Relaxed structures: Mg2SnO4

In Mg2SnO4, every Sn atom was replaced by Si, Zr or Hf. Each began in the structure of Mg2SnO4, and the atoms and the lattice relaxed within its symmetry.

Mg2SiO4 (Imma), relaxed in r2SCAN:
{"group": "Imma", "cell": {"a": 5.637, "b": 5.769, "c": 8.268}, "sites": [["Mg", "4b", 0, 0, 0.5], ["Mg", "4e", 0, 0.25, 0.11], ["O", "8h", 0, 0.0356, 0.7499], ["O", "8i", 0.2404, 0.25, 0.5402], ["Si", "4d", 0.25, 0.25, 0.75]]}

Mg2SiO4 (Imma), relaxed in PBEsol:
{"group": "Imma", "cell": {"a": 5.65, "b": 5.778, "c": 8.303}, "sites": [["Mg", "4b", 0, 0, 0.5], ["Mg", "4e", 0, 0.25, 0.1096], ["O", "8h", 0, 0.0352, 0.7499], ["O", "8i", 0.2404, 0.25, 0.5404], ["Si", "4d", 0.25, 0.25, 0.75]]}
